Relaxed structures: SbAlPAs

In SbAlPAs, every Sb atom was replaced by Sc, Y or La. Each began in the structure of SbAlPAs, and the atoms and the lattice relaxed within its symmetry.

SbAlPAs (Cm), relaxed in SCAN+rVV10 (VASP):
{"group": "Cm", "cell": {"a": 14.904, "b": 3.968, "c": 6.591, "beta": 101.94}, "sites": [["Al", "2a", 0.2684, 0.5, 0.1995], ["Al", "2a", 0.4898, 0, 0.543], ["As", "2a", 0.0443, 0, 0.7466], ["As", "2a", 0.1052, 0.5, 0.2899], ["P", "2a", 0.2957, 0.5, 0.86], ["P", "2a", 0.3355, 0, 0.3653], ["Sb", "2a", 0.2176, 0, 0.6413], ["Sb", "2a", 0.4935, 0.5, 0.1045]]}

ScAlPAs (Cm), relaxed in PBEsol (VASP):
{"group": "Cm", "cell": {"a": 13.574, "b": 3.886, "c": 6.215, "beta": 103.91}, "sites": [["Al", "2a", 0.001, 0.5, 0.3852], ["Al", "2a", 0.2495, 0, 0.8595], ["As", "2a", 0.3993, 0, 0.7068], ["As", "2a", 0.4306, 0.5, 0.169], ["P", "2a", 0.1499, 0.5, 0.6738], ["P", "2a", 0.1919, 0, 0.1858], ["Sc", "2a", 0.0374, 0, 0.8589], ["Sc", "2a", 0.2904, 0.5, 0.411]]}

ScAlPAs (Cm), relaxed in SCAN+rVV10 (VASP):
{"group": "Cm", "cell": {"a": 13.708, "b": 3.91, "c": 6.327, "beta": 103.14}, "sites": [["Al", "2a", 0.0021, 0.5, 0.5975], ["Al", "2a", 0.2571, 0.5, 0.1653], ["As", "2a", 0.061, 0, 0.8075], ["As", "2a", 0.1017, 0.5, 0.2904], ["P", "2a", 0.2998, 0.5, 0.8313], ["P", "2a", 0.3518, 0, 0.3325], ["Sc", "2a", 0.211, 0, 0.5988], ["Sc", "2a", 0.4656, 0.5, 0.1267]]}

YAlPAs (Cm), relaxed in PBEsol (VASP):
{"group": "Cm", "cell": {"a": 14.213, "b": 4.014, "c": 6.506, "beta": 102.55}, "sites": [["Al", "2a", 0.257, 0.5, 0.1669], ["Al", "2a", 0.4957, 0, 0.5979], ["As", "2a", 0.0555, 0, 0.7917], ["As", "2a", 0.1071, 0.5, 0.2937], ["P", "2a", 0.2997, 0.5, 0.8437], ["P", "2a", 0.3539, 0, 0.3265], ["Y", "2a", 0.2134, 0, 0.5931], ["Y", "2a", 0.4677, 0.5, 0.1365]]}

YAlPAs (Cm), relaxed in SCAN+rVV10 (VASP):
{"group": "Cm", "cell": {"a": 14.246, "b": 4.028, "c": 6.625, "beta": 102.35}, "sites": [["Al", "2a", 0.2597, 0.5, 0.1776], ["Al", "2a", 0.4977, 0, 0.5858], ["As", "2a", 0.0501, 0, 0.7768], ["As", "2a", 0.1084, 0.5, 0.2959], ["P", "2a", 0.2952, 0.5, 0.8555], ["P", "2a", 0.3541, 0, 0.3299], ["Y", "2a", 0.215, 0, 0.6014], ["Y", "2a", 0.4697, 0.5, 0.1272]]}

LaAlPAs (Cm), relaxed in PBEsol (VASP):
{"group": "Cm", "cell": {"a": 14.248, "b": 4.109, "c": 7.091, "beta": 102.58}, "sites": [["Al", "2a", 0.0013, 0.5, 0.5664], ["Al", "2a", 0.2612, 0.5, 0.1993], ["As", "2a", 0.0417, 0, 0.7518], ["As", "2a", 0.112, 0.5, 0.3119], ["La", "2a", 0.2275, 0, 0.6104], ["La", "2a", 0.4702, 0.5, 0.1091], ["P", "2a", 0.2778, 0.5, 0.8843], ["P", "2a", 0.3583, 0, 0.3168]]}

LaAlPAs (Cm), relaxed in SCAN+rVV10 (VASP):
{"group": "Cm", "cell": {"a": 14.358, "b": 4.127, "c": 7.128, "beta": 101.5}, "sites": [["Al", "2a", 0.2636, 0.5, 0.2019], ["Al", "2a", 0.499, 0, 0.5573], ["As", "2a", 0.0348, 0, 0.738], ["As", "2a", 0.1137, 0.5, 0.3109], ["La", "2a", 0.2259, 0, 0.6208], ["La", "2a", 0.4741, 0.5, 0.1084], ["P", "2a", 0.2821, 0.5, 0.8903], ["P", "2a", 0.3568, 0, 0.3224]]}

YAlPAs (Cm), held on the lattice of SbAlPAs, relaxed in r2SCAN (VASP):
{"group": "Cm", "cell": {"a": 15.069, "b": 3.963, "c": 6.652, "beta": 101.59}, "sites": [["Al", "2a", 0.2734, 0.5, 0.1582], ["Al", "2a", 0.435, 0, 0.6688], ["As", "2a", 0.0364, 0, 0.7428], ["As", "2a", 0.1303, 0.5, 0.2832], ["P", "2a", 0.3188, 0.5, 0.8312], ["P", "2a", 0.3603, 0, 0.3141], ["Y", "2a", 0.2067, 0, 0.5951], ["Y", "2a", 0.4891, 0.5, 0.1566]]}

YAlPAs (Cm), held on the lattice of SbAlPAs, relaxed in PBEsol (VASP):
{"group": "Cm", "cell": {"a": 14.789, "b": 3.974, "c": 6.547, "beta": 101.83}, "sites": [["Al", "2a", 0.27, 0.5, 0.151], ["Al", "2a", 0.4353, 0, 0.6778], ["As", "2a", 0.0404, 0, 0.7444], ["As", "2a", 0.1268, 0.5, 0.2841], ["P", "2a", 0.3231, 0.5, 0.8256], ["P", "2a", 0.359, 0, 0.3131], ["Y", "2a", 0.2093, 0, 0.5881], ["Y", "2a", 0.486, 0.5, 0.1659]]}

YAlPAs (Cm), held on the lattice of SbAlPAs, relaxed in SCAN+rVV10 (VASP):
{"group": "Cm", "cell": {"a": 14.904, "b": 3.968, "c": 6.59, "beta": 101.96}, "sites": [["Al", "2a", 0.2719, 0.5, 0.1559], ["Al", "2a", 0.4361, 0, 0.6714], ["As", "2a", 0.0382, 0, 0.7441], ["As", "2a", 0.1289, 0.5, 0.2827], ["P", "2a", 0.3201, 0.5, 0.8305], ["P", "2a", 0.3594, 0, 0.3135], ["Y", "2a", 0.2076, 0, 0.5927], ["Y", "2a", 0.4877, 0.5, 0.1592]]}
